Relaxed structures: HfMnIr2Co2Al2

One point defect at a time was put into HfMnIr2Co2Al2: Hf vacancy; Co-on-Hf antisite. The perfect cell has 32 atoms. Its lattice was held, and the atoms relaxed.

HfMnIr2Co2Al2 (P-4m2), spin-polarized, relaxed in r2SCAN:
{"group": "P-4m2", "cell": {"a": 4.237, "c": 6.126}, "sites": [["Al", "1b", 0.5, 0.5, 0], ["Al", "1d", 0, 0, 0.5], ["Co", "2g", 0, 0.5, 0.2639], ["Hf", "1a", 0, 0, 0], ["Ir", "2g", 0, 0.5, 0.7397], ["Mn", "1c", 0.5, 0.5, 0.5]]}

A neutral Hf vacancy in HfMnIr2Co2Al2 (P-4m2), 32-atom cell, spin-polarized, relaxed in r2SCAN:
{"group": "I-4m2", "cell": {"a": 8.474, "c": 12.251}, "sites": [["Al", "2c", 0, 0.5, 0.25], ["Al", "2d", 0, 0.5, 0.75], ["Al", "4e", 0, 0, 0.2503], ["Al", "8g", 0.2468, 0.2468, 0.5], ["Co", "8i", 0, 0.2268, 0.6206], ["Co", "8i", 0, 0.2482, 0.1312], ["Hf", "2a", 0, 0, 0], ["Hf", "4f", 0, 0.5, 0.0009], ["Ir", "8i", 0, 0.2482, 0.3718], ["Ir", "8i", 0, 0.2505, 0.8704], ["Mn", "8h", 0.2496, 0.2504, 0.75]]}

A neutral Hf vacancy in HfMnIr2Co2Al2 (P-4m2), 32-atom cell, spin-polarized, relaxed in PBEsol:
{"group": "I-4m2", "cell": {"a": 8.399, "c": 12.204}, "sites": [["Al", "2c", 0, 0.5, 0.25], ["Al", "2d", 0, 0.5, 0.75], ["Al", "4e", 0, 0, 0.2459], ["Al", "8g", 0.2418, 0.2418, 0], ["Co", "8i", 0, 0.2473, 0.1318], ["Co", "8i", 0, 0.2474, 0.633], ["Hf", "2b", 0, 0, 0.5], ["Hf", "4f", 0, 0.5, 0.5004], ["Ir", "8i", 0, 0.2489, 0.8679], ["Ir", "8i", 0, 0.2494, 0.3675], ["Mn", "8h", 0.2498, 0.2502, 0.25]]}

A neutral Co-on-Hf antisite in HfMnIr2Co2Al2 (P-4m2), 32-atom cell, spin-polarized, relaxed in r2SCAN:
{"group": "I-4m2", "cell": {"a": 8.474, "c": 12.251}, "sites": [["Al", "2c", 0, 0.5, 0.25], ["Al", "2d", 0, 0.5, 0.75], ["Al", "4e", 0, 0, 0.2491], ["Al", "8g", 0.2483, 0.2483, 0], ["Co", "2a", 0, 0, 0], ["Co", "8i", 0, 0.2394, 0.1248], ["Co", "8i", 0, 0.2494, 0.6321], ["Hf", "2b", 0, 0, 0.5], ["Hf", "4f", 0, 0.5, 0.5003], ["Ir", "8i", 0, 0.2457, 0.8744], ["Ir", "8i", 0, 0.2498, 0.3702], ["Mn", "8h", 0.2499, 0.2501, 0.25]]}

A neutral Co-on-Hf antisite in HfMnIr2Co2Al2 (P-4m2), 32-atom cell, spin-polarized, relaxed in PBEsol:
{"group": "I-4m2", "cell": {"a": 8.399, "c": 12.204}, "sites": [["Al", "2c", 0, 0.5, 0.25], ["Al", "2d", 0, 0.5, 0.75], ["Al", "4e", 0, 0, 0.2475], ["Al", "8g", 0.2457, 0.2457, 0], ["Co", "2a", 0, 0, 0], ["Co", "8i", 0, 0.2423, 0.1274], ["Co", "8i", 0, 0.2487, 0.6329], ["Hf", "2b", 0, 0, 0.5], ["Hf", "4f", 0, 0.5, 0.5005], ["Ir", "8i", 0, 0.2459, 0.8725], ["Ir", "8i", 0, 0.2497, 0.3686], ["Mn", "8h", 0.2497, 0.2503, 0.75]]}
